Relaxed structures: Ca2Pd3

In Ca2Pd3, every Pd atom was replaced by Cu, Rh or Ag. Each began in the structure of Ca2Pd3, and the atoms and the lattice relaxed within its symmetry.

Ca2Pd3 (Immm), relaxed in PBEsol:
{"group": "Immm", "cell": {"a": 4.474, "b": 5.441, "c": 8.405}, "sites": [["Ca", "4i", 0, 0, 0.3004], ["Pd", "2b", 0, 0.5, 0.5], ["Pd", "4g", 0, 0.2593, 0]]}

Ca2Pd3 (Immm), relaxed in r2SCAN+rVV10:
{"group": "Immm", "cell": {"a": 4.487, "b": 5.482, "c": 8.392}, "sites": [["Ca", "4i", 0, 0, 0.2998], ["Pd", "2b", 0, 0.5, 0.5], ["Pd", "4g", 0, 0.2603, 0]]}

Ca2Cu3 (Immm), relaxed in PBEsol:
{"group": "Immm", "cell": {"a": 4.315, "b": 5.027, "c": 8.869}, "sites": [["Ca", "4i", 0, 0, 0.3075], ["Cu", "2b", 0, 0.5, 0.5], ["Cu", "4g", 0, 0.2488, 0]]}

Ca2Cu3 (Immm), relaxed in r2SCAN+rVV10:
{"group": "Immm", "cell": {"a": 4.323, "b": 5.037, "c": 8.953}, "sites": [["Ca", "4i", 0, 0, 0.308], ["Cu", "2b", 0, 0.5, 0.5], ["Cu", "4g", 0, 0.2473, 0]]}

Ca2Rh3 (Immm), spin-polarized, relaxed in PBEsol:
{"group": "Immm", "cell": {"a": 4.487, "b": 4.984, "c": 8.859}, "sites": [["Ca", "4i", 0, 0, 0.3029], ["Rh", "2b", 0, 0.5, 0.5], ["Rh", "4g", 0, 0.2554, 0]]}

Ca2Rh3 (Immm), spin-polarized, relaxed in r2SCAN+rVV10:
{"group": "Immm", "cell": {"a": 4.435, "b": 5.079, "c": 8.912}, "sites": [["Ca", "4i", 0, 0, 0.3022], ["Rh", "2b", 0, 0.5, 0.5], ["Rh", "4g", 0, 0.2604, 0]]}

Ca2Ag3 (Immm), relaxed in PBEsol:
{"group": "Immm", "cell": {"a": 4.479, "b": 5.996, "c": 8.735}, "sites": [["Ag", "2b", 0, 0.5, 0.5], ["Ag", "4g", 0, 0.2713, 0], ["Ca", "4i", 0, 0, 0.2966]]}

Ca2Ag3 (Immm), relaxed in r2SCAN+rVV10:
{"group": "Immm", "cell": {"a": 4.372, "b": 6.261, "c": 8.686}, "sites": [["Ag", "2b", 0, 0.5, 0.5], ["Ag", "4g", 0, 0.2788, 0], ["Ca", "4i", 0, 0, 0.2917]]}

Ca2Ag3 (Immm), held on the lattice of Ca2Pd3, relaxed in r2SCAN:
{"group": "Immm", "cell": {"a": 4.506, "b": 5.504, "c": 8.449}, "sites": [["Ag", "2b", 0, 0.5, 0.5], ["Ag", "4g", 0, 0.2635, 0], ["Ca", "4i", 0, 0, 0.3013]]}

Ca2Ag3 (Immm), held on the lattice of Ca2Pd3, relaxed in PBEsol:
{"group": "Immm", "cell": {"a": 4.474, "b": 5.441, "c": 8.405}, "sites": [["Ag", "2b", 0, 0.5, 0.5], ["Ag", "4g", 0, 0.2626, 0], ["Ca", "4i", 0, 0, 0.302]]}

Ca2Ag3 (Immm), held on the lattice of Ca2Pd3, relaxed in r2SCAN+rVV10:
{"group": "Immm", "cell": {"a": 4.487, "b": 5.482, "c": 8.392}, "sites": [["Ag", "2b", 0, 0.5, 0.5], ["Ag", "4g", 0, 0.2636, 0], ["Ca", "4i", 0, 0, 0.3012]]}
